Computed properties of PdAu4Sn (C2/m)

PdAu4Sn was built from PdAu4In (C2/m) by replacing In by Sn.

Structure relaxed by r2SCAN in a DFT program. Relaxed separately: the hybrid HSE06, PBEsol and the machine-learned potential SevenNet-l3i5.

Computing times, on virtual CPUs of a shared AMD EPYC server
Method | k-points | One run
r2SCAN | 10×10×7 | 1.8 min on 2 CPUs
PBEsol | 10×10×7 | 2 min on 1 CPU
r2SCAN+SOC | 10×10×7 | 76 s on 4 CPUs
HSE06 | 8×8×6 | 1.7 min on 6 CPUs
SevenNet-l3i5 | n/a | under 1 s on 1 CPU
PBEsol+DMFT (w2dynamics) | 8×8×6 | not given
One run is the wall time to compute the 6-atom cell from scratch, at fixed geometry with those k-points, plus any analysis of its bands, orbitals and charges, which differs between methods. DMFT's k-points and times are for primitive cells, which can have fewer atoms, and one run covers its bands and all the iterations of its loop.

HSE06 tends to make a metal's bands too wide and its moments too large, so a GGA is often nearer to measurement. The density of states is a broadened average over interpolated bands, and can be 20% or more from the value at the Fermi level itself.

Property | r2SCAN | HSE06 | PBEsol | SevenNet-l3i5
Formation energy (eV/atom) | −0.102 | −0.158 | −0.138 | −0.122
Volume per atom (Å³) | 17.85 | 17.80 | 17.35 | 18.50
Bulk modulus (GPa) | n/a | 134 | 152 | 113
Density of states at E_F (states/eV per atom) | 0.32 | 0.26 | 0.35 | n/a
Highest phonon at Γ (cm⁻¹) | 144 | 145 | 151 | 127

It has no band gap in r2SCAN. It has none in HSE06 either. Dynamical mean-field theory (PBEsol+DMFT in w2dynamics; U = 5.1 eV and J = 0.7 eV on Pd d) describes the paramagnet at 600 K. Such results depend on U and J. The paramagnet is a Fermi liquid. It has a mass enhancement of 1.0 and no large unscreened d moment.

At 0 K, r2SCAN finds no imaginary vibration at the zone centre.

{"space_group": "C2/m (No. 12)", "abc_angstrom": [9.629, 4.184, 5.662], "angles": [90, 110.11, 90], "sites": [["Pd", "2a", 0, 0, 0], ["Sn", "2c", 0, 0, 0.5], ["Au", "4i", 0.6659, 0, 0.3291], ["Au", "4i", 0.3337, 0, 0.1625]]}